Relaxed structures: SrTiO3

One point defect at a time was put into SrTiO3: Ti vacancy; Ti-on-Sr antisite; O interstitial. The perfect cell has 40 atoms. Its lattice was held, and the atoms relaxed.

A neutral Ti vacancy in SrTiO3 (Pm-3m), 40-atom cell, spin-polarized, relaxed in LDA (VASP):
{"group": "Pm-3m", "cell": {"a": 7.723}, "sites": [["O", "6e", 0, 0, 0.2589], ["O", "6f", 0.2495, 0.5, 0.5], ["O", "12h", 0, 0.2511, 0.5], ["Sr", "8g", 0.2405, 0.2405, 0.2405], ["Ti", "1b", 0.5, 0.5, 0.5], ["Ti", "3c", 0, 0.5, 0.5], ["Ti", "3d", 0, 0, 0.5]]}

A neutral Ti-on-Sr antisite in SrTiO3 (Pm-3m), 40-atom cell, spin-polarized, relaxed in LDA (VASP):
{"group": "Pm-3m", "cell": {"a": 7.723}, "sites": [["O", "12i", 0, 0.2441, 0.2441], ["O", "12j", 0.2479, 0.2479, 0.5], ["Sr", "1b", 0.5, 0.5, 0.5], ["Sr", "3c", 0, 0.5, 0.5], ["Sr", "3d", 0, 0, 0.5], ["Ti", "1a", 0, 0, 0], ["Ti", "8g", 0.2486, 0.2486, 0.2486]]}

A neutral O interstitial in SrTiO3 (Pm-3m), 40-atom cell, spin-polarized, relaxed in LDA (VASP):
{"group": "P4/mmm", "cell": {"a": 7.723, "c": 7.723}, "sites": [["O", "1c", 0.5, 0.5, 0], ["O", "4l", 0, 0.2387, 0], ["O", "4m", 0, 0.2482, 0.5], ["O", "4n", 0.2125, 0.5, 0], ["O", "4o", 0.2467, 0.5, 0.5], ["O", "8r", 0.2519, 0.2519, 0.2504], ["Sr", "2g", 0, 0, 0.2428], ["Sr", "2h", 0.5, 0.5, 0.2903], ["Sr", "4i", 0, 0.5, 0.2509], ["Ti", "4j", 0.2502, 0.2502, 0], ["Ti", "4k", 0.2468, 0.2468, 0.5]]}
